Monoclinic Cr3NiP4 from first principles

Cr3NiP4 was built from Cr3NiP4 (Pm) by rearranging the Cr and Ni atoms into a pattern of space group Cm.

How was it computed?
The geometry is from PBEsol (VASP, 500 eV cutoff) under symmetry constraints. Values from the machine-learned potential PET-OMat-S follow a separate relaxation.

Computing times, on virtual CPUs of a shared Intel Xeon server
Method | k-points | One run
PBEsol (VASP) | 6×6×6 | not given
r2SCAN (VASP) | 6×6×6 | not given
PET-OMat-S | n/a | under 1 s on 1 CPU
PBEsol+DMFT (w2dynamics) | 6×6×6 | 16 min on 16 CPUs
One run is the wall time to compute the 16-atom cell from scratch, at fixed geometry with those k-points, plus any analysis of its bands, orbitals and charges, which differs between methods. DMFT's k-points and times are for primitive cells, which can have fewer atoms, and one run covers its bands and all the iterations of its loop.

The formation energy's elemental references include orthorhombic P. Bulk Cr3NiP4 (Cm order) was computed with parallel spins. At its relaxed geometry under PBEsol, one antiparallel start ends within 15 meV per magnetic atom, so the true order is left open.

Where are the atoms?
The crystal is monoclinic (Cm). Its primitive cell in fractional coordinates:
a, b, c = 6.128, 6.091, 6.612 Å; α, β, γ = 103.39°, 117.6°, 59.8°
P 0.0253 0.6832 0.7326
P 0.5241 0.6832 0.7326
P 0.0897 0.1845 0.3615
P 0.5874 0.1845 0.3615
P 0.4565 0.8148 0.2277
P 0.9567 0.8087 0.2222
P 0.0219 0.3177 0.8615
P 0.5267 0.3097 0.8632
Cr 0.9888 0.0052 0.99
Cr 0.4961 0.0052 0.99
Cr 0.7886 0.5034 0.1001
Cr 0.3082 0.5034 0.1001
Cr 0.5581 0.9898 0.6059
Cr 0.7441 0.4968 0.4851
Ni 0.0552 0.9905 0.6009
Ni 0.2455 0.4989 0.4899

What is known of its stability?
At 0 K, PET-OMat-S finds no imaginary vibration at the zone centre. In PBEsol another ordering, of space group Pm, lies 37 meV/atom lower.

What does the calculation predict?
Method | Formation energy (eV/atom) | Spin moment per atom (μB) | Volume per atom (Å³) | Bulk modulus (GPa)
PBEsol | −0.584 | 0.13 | 11.81 | n/a
PET-OMat-S | −0.497 | n/a | 12.38 | 141

It has no band gap in PBEsol, and the states at the Fermi level are mainly Cr d. r2SCAN in the program VASP disagrees on the spin moment per atom, giving 0.51 μB. Dynamical mean-field theory (PBEsol+DMFT in w2dynamics; U = 4.5 eV and J = 0.7 eV on Cr d; U = 8.5 eV and J = 0.93 eV on Ni d; a static U of 2 eV on P p) describes the paramagnet at 600 K. Such results depend on U and J, and some true Mott insulators stay metals. The paramagnet is a Fermi liquid. It has a mass enhancement of 1.6 and unscreened d moments of up to 0.9 μB.